Computed properties of AuCrS2 (P-3m1)

This crystal was derived from AuCrSe2 (P-3m1; itself made from MnSe by substitution) by replacing Se by S.

Method
PBE: plane-wave DFT (VASP), gave the structure
MACE-MPA-0: machine-learned potential, relaxed for itself

Computing times, on virtual CPUs of a shared server
Method | k-points | One run
PBE (VASP) | 10×10×6 | 2.5 min on 1 CPU
r2SCAN (VASP) | 10×10×6 | 15 min on 1 CPU
MACE-MPA-0 | n/a | under 1 s on 1 CPU
One run is the wall time to compute the 4-atom cell from scratch, at fixed geometry with those k-points, plus any analysis of its bands, orbitals and charges, which differs between methods.

A machine-learned potential finds that this structure, once disturbed, distorts and gains at least 309 meV per atom. The density of states is a broadened average over interpolated bands, and can be 20% or more from the value at the Fermi level itself. The orbitals' densities at the program's own Fermi level add up to more than the PBE density of states. Two such values in three are over 10% too low, and some by half. The formation energy's elemental references include the S8 molecule. Bulk AuCrS2 was computed with parallel spins. At its relaxed geometry under PBE, the lower of two antiparallel starts ends within 15 meV per magnetic atom, so the true order is left open.

Structure
{"space_group": "P-3m1 (No. 164)", "abc_angstrom": [3.61, 3.61, 6.144], "angles": [90, 90, 120], "sites": [["Cr", "1a", 0, 0, 0], ["S", "2d", 0.6667, 0.3333, 0.2074], ["Au", "1b", 0, 0, 0.5]]}

Stability
At 0 K, MACE-MPA-0 finds it unstable against strain.

Properties
Method | Formation energy (eV/atom) | Spin moment per atom (μB) | Volume per atom (Å³) | Density of states at E_F (states/eV per atom)
PBE | −0.209 | 0.75 | 17.33 | 0.13
MACE-MPA-0 | −0.170 | n/a | 17.43 | n/a

It has no band gap in PBE, and the states at the Fermi level are mainly Cr d, S p and Au d.

Experiment
A sample of this composition has been made, with a cell that fits R-3m (Kanematsu et al., 2021).